Relaxed structures: IrO2

In IrO2, one Ir atom in 16 was replaced by Zn or As. All runs used one cell of 48 atoms, in which the atoms and the lattice relaxed.

Zn substituting for Ir in IrO2 (Pa-3), 1 in 16, relaxed in r2SCAN:
{"group": "R-3", "cell": {"a": 13.838, "c": 8.418}, "sites": [["Ir", "9e", 0, 0.5, 0], ["Ir", "18f", 0.001, 0.7506, 0.9968], ["Ir", "18f", 0.0831, 0.9158, 0.6681], ["O", "6c", 0, 0, 0.3443], ["O", "18f", 0.0001, 0.501, 0.3483], ["O", "18f", 0.0154, 0.3822, 0.8841], ["O", "18f", 0.0178, 0.8795, 0.8809], ["O", "18f", 0.0334, 0.8167, 0.2149], ["O", "18f", 0.0498, 0.1992, 0.4488], ["Zn", "3a", 0, 0, 0]]}

Zn substituting for Ir in IrO2 (Pa-3), 1 in 16, relaxed in PBEsol:
{"group": "R-3", "cell": {"a": 13.784, "c": 8.396}, "sites": [["Ir", "9e", 0, 0.5, 0], ["Ir", "18f", 0.0009, 0.7505, 0.997], ["Ir", "18f", 0.0832, 0.9158, 0.6679], ["O", "6c", 0, 0, 0.345], ["O", "18f", 0, 0.501, 0.3489], ["O", "18f", 0.0151, 0.3821, 0.8838], ["O", "18f", 0.0175, 0.8794, 0.8807], ["O", "18f", 0.0336, 0.817, 0.2148], ["O", "18f", 0.0497, 0.1994, 0.4489], ["Zn", "3a", 0, 0, 0]]}

Zn substituting for Ir in IrO2 (Pa-3), 1 in 16, relaxed in r2SCAN+SOC:
{"group": "R-3", "cell": {"a": 13.861, "c": 8.428}, "sites": [["Ir", "9e", 0, 0.5, 0], ["Ir", "18f", 0.001, 0.7506, 0.9969], ["Ir", "18f", 0.083, 0.9159, 0.6682], ["O", "6c", 0, 0, 0.3439], ["O", "18f", 0.0001, 0.501, 0.3477], ["O", "18f", 0.0158, 0.3824, 0.8844], ["O", "18f", 0.0183, 0.8797, 0.8812], ["O", "18f", 0.0331, 0.8162, 0.2151], ["O", "18f", 0.0501, 0.199, 0.4484], ["Zn", "3a", 0, 0, 0]]}

Zn substituting for Ir in IrO2 (Pa-3), 1 in 16, relaxed in HSE06:
{"group": "R-3", "cell": {"a": 13.788, "c": 8.34}, "sites": [["Ir", "9e", 0, 0.5, 0], ["Ir", "18f", 0.001, 0.7503, 0.9963], ["Ir", "18f", 0.083, 0.9157, 0.6679], ["O", "6c", 0, 0, 0.3435], ["O", "18f", 0.0003, 0.5012, 0.3477], ["O", "18f", 0.0151, 0.3814, 0.8848], ["O", "18f", 0.0177, 0.8779, 0.8803], ["O", "18f", 0.0334, 0.8169, 0.2146], ["O", "18f", 0.0499, 0.1991, 0.4491], ["Zn", "3a", 0, 0, 0]]}

As substituting for Ir in IrO2 (Pa-3), 1 in 16, relaxed in r2SCAN:
{"group": "R-3", "cell": {"a": 13.75, "c": 8.481}, "sites": [["As", "3a", 0, 0, 0], ["Ir", "9e", 0, 0.5, 0], ["Ir", "18f", 0.0006, 0.2492, 0.9976], ["Ir", "18f", 0.0825, 0.1665, 0.6654], ["O", "6c", 0, 0, 0.3489], ["O", "18f", 0.001, 0.5013, 0.6505], ["O", "18f", 0.0167, 0.8895, 0.8861], ["O", "18f", 0.0191, 0.3852, 0.8824], ["O", "18f", 0.0325, 0.8148, 0.2188], ["O", "18f", 0.0503, 0.2, 0.4489]]}

As substituting for Ir in IrO2 (Pa-3), 1 in 16, relaxed in PBEsol:
{"group": "R-3", "cell": {"a": 13.766, "c": 8.427}, "sites": [["As", "3a", 0, 0, 0], ["Ir", "9e", 0, 0.5, 0], ["Ir", "18f", 0.0001, 0.25, 0.9993], ["Ir", "18f", 0.0833, 0.167, 0.666], ["O", "6c", 0, 0, 0.3428], ["O", "18f", 0.0004, 0.5004, 0.6515], ["O", "18f", 0.0167, 0.3838, 0.8829], ["O", "18f", 0.0182, 0.8829, 0.8827], ["O", "18f", 0.0327, 0.8157, 0.2172], ["O", "18f", 0.0502, 0.1997, 0.4484]]}

As substituting for Ir in IrO2 (Pa-3), 1 in 16, relaxed in r2SCAN+SOC:
{"group": "R-3", "cell": {"a": 13.77, "c": 8.496}, "sites": [["As", "3a", 0, 0, 0], ["Ir", "9e", 0, 0.5, 0], ["Ir", "18f", 0.0007, 0.2492, 0.9977], ["Ir", "18f", 0.0824, 0.1664, 0.6655], ["O", "6c", 0, 0, 0.3489], ["O", "18f", 0.0009, 0.5013, 0.651], ["O", "18f", 0.017, 0.8896, 0.8862], ["O", "18f", 0.0196, 0.3854, 0.8827], ["O", "18f", 0.0324, 0.8147, 0.2187], ["O", "18f", 0.0506, 0.1998, 0.4489]]}

As substituting for Ir in IrO2 (Pa-3), 1 in 16, relaxed in HSE06:
{"group": "R-3", "cell": {"a": 13.647, "c": 8.451}, "sites": [["As", "3a", 0, 0, 0], ["Ir", "9e", 0, 0.5, 0], ["Ir", "18f", 0.0003, 0.2483, 0.9965], ["Ir", "18f", 0.0826, 0.1668, 0.6654], ["O", "6c", 0, 0, 0.3498], ["O", "18f", 0.0019, 0.5016, 0.6501], ["O", "18f", 0.0165, 0.891, 0.8866], ["O", "18f", 0.02, 0.3857, 0.8806], ["O", "18f", 0.0321, 0.8143, 0.2201], ["O", "18f", 0.0505, 0.2002, 0.4481]]}
